Relaxed structures: Ti2PtNiSi2

Films of Ti2PtNiSi2 with (100) faces were cut to different thicknesses. Each has the bulk's composition, and bare surfaces. Indices refer to the conventional cell of the ordered crystal (Pmn21). The in-plane lattice was held at the bulk's, and all atoms relaxed.

The (100) surface of Ti2PtNiSi2 (Pmn21), 3.7 Å film, relaxed in r2SCAN:
12
Lattice="6.2398 0 0 0 7.1929 0 0 0 14.8511" pbc="T T F"
Si 3.254 4.375 6.189
Si 0.088 6.391 6.324
Pt 2.508 6.741 6.602
Ni 5.616 4.153 6.72
Ti 4.854 1.234 6.872
Ti 1.734 2.281 6.854
Ti 1.386 4.831 7.979
Ti 4.506 5.877 7.997
Ni 0.624 0.557 8.131
Pt 3.731 3.145 8.249
Si 6.152 2.794 8.527
Si 2.986 0.778 8.662

The (100) surface of Ti2PtNiSi2 (Pmn21), 3.7 Å film, relaxed in PBEsol:
12
Lattice="6.1965 0 0 0 7.1751 0 0 0 14.8511" pbc="T T F"
Si 3.24 4.386 6.19
Si 0.081 6.348 6.306
Pt 2.491 6.734 6.606
Ni 5.589 4.121 6.733
Ti 1.717 2.292 6.847
Ti 4.82 1.231 6.865
Ti 1.376 4.819 7.987
Ti 4.479 5.88 8.004
Ni 0.608 0.534 8.118
Pt 3.706 3.147 8.245
Si 6.115 2.76 8.545
Si 2.957 0.799 8.661

The (100) surface of Ti2PtNiSi2 (Pmn21), 5.6 Å film, relaxed in r2SCAN:
18
Lattice="6.2398 0 0 0 7.1929 0 0 0 16.7022" pbc="T T F"
Si 3.318 4.512 6.285
Si 0.062 6.221 6.446
Pt 2.409 6.759 6.521
Ti 1.713 2.462 6.625
Ti 4.882 1.152 6.716
Ni 5.587 4.049 6.658
Ni 0.564 0.503 8.351
Si 2.919 0.859 8.351
Si 6.14 2.733 8.351
Pt 3.703 3.158 8.351
Ti 1.438 4.888 8.351
Ti 4.588 5.88 8.351
Ti 4.882 1.152 9.986
Ni 5.587 4.049 10.045
Ti 1.713 2.462 10.078
Pt 2.409 6.759 10.181
Si 0.062 6.221 10.256
Si 3.318 4.512 10.417

The (100) surface of Ti2PtNiSi2 (Pmn21), 5.6 Å film, relaxed in PBEsol:
18
Lattice="6.1965 0 0 0 7.1751 0 0 0 16.7022" pbc="T T F"
Si 3.304 4.503 6.283
Si 0.051 6.21 6.456
Pt 2.396 6.737 6.525
Ti 1.706 2.443 6.623
Ti 4.838 1.167 6.716
Ni 5.563 4.035 6.672
Ni 0.561 0.47 8.351
Si 2.898 0.878 8.351
Si 6.107 2.694 8.351
Pt 3.676 3.183 8.351
Ti 1.42 4.863 8.351
Ti 4.535 5.883 8.351
Ti 4.838 1.167 9.986
Ni 5.563 4.035 10.031
Ti 1.706 2.443 10.079
Si 0.051 6.21 10.246
Pt 2.396 6.737 10.177
Si 3.304 4.503 10.42

The (100) surface of Ti2PtNiSi2 (Pmn21), 7.4 Å film, relaxed in r2SCAN:
24
Lattice="6.2398 0 0 0 7.1929 0 0 0 18.5533" pbc="T T F"
Si 3.303 4.542 6.265
Si 0.078 6.172 6.403
Pt 2.385 6.784 6.517
Ti 1.75 2.492 6.647
Ti 4.973 1.129 6.729
Ni 5.585 4.027 6.698
Si 2.972 0.87 8.349
Pt 3.745 3.139 8.332
Ti 1.419 4.879 8.328
Ti 4.562 5.91 8.25
Ni 0.592 0.49 8.367
Si 6.178 2.723 8.418
Si 0.061 6.319 10.135
Ti 4.821 1.283 10.225
Ni 5.648 4.087 10.186
Si 3.268 4.466 10.204
Pt 2.495 6.736 10.221
Ti 1.678 2.313 10.303
Ti 1.267 4.725 11.824
Ni 0.654 0.431 11.856
Ti 4.49 6.089 11.906
Pt 3.855 3.187 12.036
Si 6.162 2.576 12.15
Si 2.937 0.945 12.289

The (100) surface of Ti2PtNiSi2 (Pmn21), 7.4 Å film, relaxed in PBEsol:
24
Lattice="6.1965 0 0 0 7.1751 0 0 0 18.5533" pbc="T T F"
Si 3.29 4.53 6.265
Si 0.065 6.156 6.411
Pt 2.371 6.762 6.519
Ti 4.936 1.141 6.74
Ti 1.735 2.482 6.656
Ni 5.56 4.008 6.71
Pt 3.718 3.145 8.333
Ti 1.407 4.864 8.331
Ti 4.514 5.903 8.257
Ni 0.588 0.478 8.362
Si 2.95 0.879 8.351
Si 6.143 2.704 8.435
Si 0.053 6.291 10.119
Ti 4.79 1.276 10.223
Ni 5.609 4.065 10.191
Si 3.246 4.467 10.202
Pt 2.479 6.732 10.22
Ti 1.683 2.316 10.296
Ni 0.636 0.42 11.844
Ti 1.26 4.729 11.813
Ti 4.461 6.07 11.897
Pt 3.825 3.174 12.034
Si 6.132 2.569 12.142
Si 2.906 0.942 12.288
